Relaxed structures: CaMnFeAs2

In CaMnFeAs2, every As atom was replaced by P or Bi. Each began in the structure of CaMnFeAs2, and the atoms and the lattice relaxed within its symmetry.

CaMnFeP2 (I-4m2), held on the lattice of CaMnFeAs2, spin-polarized, relaxed in PBEsol (VASP):
{"group": "I-4m2", "cell": {"a": 3.794, "c": 11.583}, "sites": [["Ca", "2b", 0, 0, 0.5], ["Fe", "2d", 0, 0.5, 0.75], ["Mn", "2c", 0, 0.5, 0.25], ["P", "4e", 0, 0, 0.1502]]}
